Crystal record: Au2CuIn3Sn6 (Cm)

The starting structure is that of AuSn (P6_3/mmc), with 1/2 of the Au replaced by In and 1/6 of the Au replaced by Cu in one ordered arrangement.

We optimised the atoms and lattice with plane-wave PBEsol, keeping the symmetry. For comparison we relaxed it with the machine-learned potential MACE-MPA-0.

Computing times, on virtual CPUs of a shared Intel Xeon (Granite Rapids) server
Method | k-points | One run
PBEsol | 7×6×7 | 4.8 min on 4 CPUs
r2SCAN | 7×6×7 | 3.7 min on 2 CPUs
MACE-MPA-0 | n/a | under 1 s on 1 CPU
One run is the wall time to compute the 12-atom cell from scratch, at fixed geometry with those k-points, plus any analysis of its bands, orbitals and charges, which differs between methods.

A machine-learned potential finds that this structure, once disturbed, distorts and gains at least 23 meV per atom. The density of states is a broadened average over interpolated bands, and can be 20% or more from the value at the Fermi level itself. The k-mesh alone can make changes of about 3% in the density of states, so its trend here is hardly resolved.

The crystal is monoclinic (Cm). Its primitive cell in POSCAR format:
Au2CuIn3Sn6
1.0
0 4.3288 0
-0.0462 0 5.7935
11.8306 -2.1644 -0.0958
Cu In Sn Au
1 3 6 2
Direct
0.3338 0.9858 0.6677
0.993 0.5008 0.986
0.6637 0.5247 0.3275
0.6771 0.0283 0.3542
0.4337 0.1991 0.8675
0.8801 0.7746 0.7602
0.7938 0.2259 0.5876
0.2388 0.7412 0.4776
0.1004 0.2252 0.2009
0.5548 0.8123 0.1096
0.9917 0.9937 0.9835
0.339 0.4885 0.6779

At 0 K, MACE-MPA-0 finds a vibration that is very soft or unstable.

Property | PBEsol | MACE-MPA-0
Formation energy (eV/atom) | −0.021 | −0.010
Volume per atom (Å³) | 24.72 | 26.27
Bulk modulus (GPa) | n/a | 46
Density of states within 0.4 eV of E_F (states/eV per atom) | 0.43 | n/a

It has no band gap in PBEsol.